Relaxed structures: Ba2MnCoO6

In Ba2MnCoO6, every Co atom was replaced by Cr, Ni or Ir. Each began in the structure of Ba2MnCoO6, and the atoms and the lattice relaxed within its symmetry.

Ba2MnCrO6 (P4/mmm), spin-polarized, unstable to distortion according to a learned potential, relaxed in PBE (Quantum ESPRESSO):
{"group": "P4/mmm", "cell": {"a": 3.947, "c": 7.934}, "sites": [["Ba", "2g", 0, 0, 0.2465], ["Cr", "1d", 0.5, 0.5, 0.5], ["Mn", "1c", 0.5, 0.5, 0], ["O", "2e", 0, 0.5, 0.5], ["O", "2f", 0, 0.5, 0], ["O", "2h", 0.5, 0.5, 0.254]]}
